Relaxed structures: ZrSiC2

In ZrSiC2, every Zr atom was replaced by Ti, Nb or Hf. Each began in the structure of ZrSiC2, and the atoms and the lattice relaxed within its symmetry.

ZrSiC2 (P3m1), unstable to distortion according to a learned potential, relaxed in PBEsol (GPAW):
{"group": "P3m1", "cell": {"a": 3.306, "c": 16.636}, "sites": [["C", "1a", 0, 0, 0.1992], ["C", "1a", 0, 0, 0.5337], ["C", "1b", "1/3", "2/3", 0.3469], ["C", "1b", "1/3", "2/3", 0.904], ["C", "1c", "2/3", "1/3", 0.05], ["C", "1c", "2/3", "1/3", 0.7198], ["Si", "1a", 0, 0, 0.3145], ["Si", "1b", "1/3", "2/3", 0.0152], ["Si", "1c", "2/3", "1/3", 0.1649], ["Zr", "1a", 0, 0, 0.6655], ["Zr", "1b", "1/3", "2/3", 0.4815], ["Zr", "1c", "2/3", "1/3", 0.851]]}

TiSiC2 (P3m1), relaxed in PBEsol (GPAW):
{"group": "P3m1", "cell": {"a": 3.187, "c": 15.852}, "sites": [["C", "1a", 0, 0, 0.2034], ["C", "1a", 0, 0, 0.5367], ["C", "1b", "1/3", "2/3", 0.3597], ["C", "1b", "1/3", "2/3", 0.8901], ["C", "1c", "2/3", "1/3", 0.0456], ["C", "1c", "2/3", "1/3", 0.714], ["Si", "1a", 0, 0, 0.3244], ["Si", "1b", "1/3", "2/3", 0.0076], ["Si", "1c", "2/3", "1/3", 0.1661], ["Ti", "1a", 0, 0, 0.6658], ["Ti", "1b", "1/3", "2/3", 0.4903], ["Ti", "1c", "2/3", "1/3", 0.8426]]}

NbSiC2 (P3m1), relaxed in PBEsol (GPAW):
{"group": "P3m1", "cell": {"a": 3.213, "c": 16.298}, "sites": [["C", "1a", 0, 0, 0.2021], ["C", "1a", 0, 0, 0.535], ["C", "1b", "1/3", "2/3", 0.3546], ["C", "1b", "1/3", "2/3", 0.897], ["C", "1c", "2/3", "1/3", 0.0486], ["C", "1c", "2/3", "1/3", 0.718], ["Nb", "1a", 0, 0, 0.6637], ["Nb", "1b", "1/3", "2/3", 0.4869], ["Nb", "1c", "2/3", "1/3", 0.842], ["Si", "1a", 0, 0, 0.32], ["Si", "1b", "1/3", "2/3", 0.0122], ["Si", "1c", "2/3", "1/3", 0.1663]]}

HfSiC2 (P3m1), relaxed in PBEsol (GPAW):
{"group": "P3m1", "cell": {"a": 3.304, "c": 16.547}, "sites": [["C", "1a", 0, 0, 0.1996], ["C", "1a", 0, 0, 0.5342], ["C", "1b", "1/3", "2/3", 0.3485], ["C", "1b", "1/3", "2/3", 0.9025], ["C", "1c", "2/3", "1/3", 0.0496], ["C", "1c", "2/3", "1/3", 0.7192], ["Hf", "1a", 0, 0, 0.6657], ["Hf", "1b", "1/3", "2/3", 0.4823], ["Hf", "1c", "2/3", "1/3", 0.8502], ["Si", "1a", 0, 0, 0.3153], ["Si", "1b", "1/3", "2/3", 0.0143], ["Si", "1c", "2/3", "1/3", 0.1649]]}

TiSiC2 (P3m1), held on the lattice of ZrSiC2, relaxed in PBEsol (GPAW):
{"group": "P3m1", "cell": {"a": 3.306, "c": 16.637}, "sites": [["C", "1a", 0, 0, 0.203], ["C", "1a", 0, 0, 0.537], ["C", "1b", "1/3", "2/3", 0.3601], ["C", "1b", "1/3", "2/3", 0.8901], ["C", "1c", "2/3", "1/3", 0.0455], ["C", "1c", "2/3", "1/3", 0.714], ["Si", "1a", 0, 0, 0.3234], ["Si", "1b", "1/3", "2/3", 0.007], ["Si", "1c", "2/3", "1/3", 0.1653], ["Ti", "1a", 0, 0, 0.6666], ["Ti", "1b", "1/3", "2/3", 0.4911], ["Ti", "1c", "2/3", "1/3", 0.8431]]}
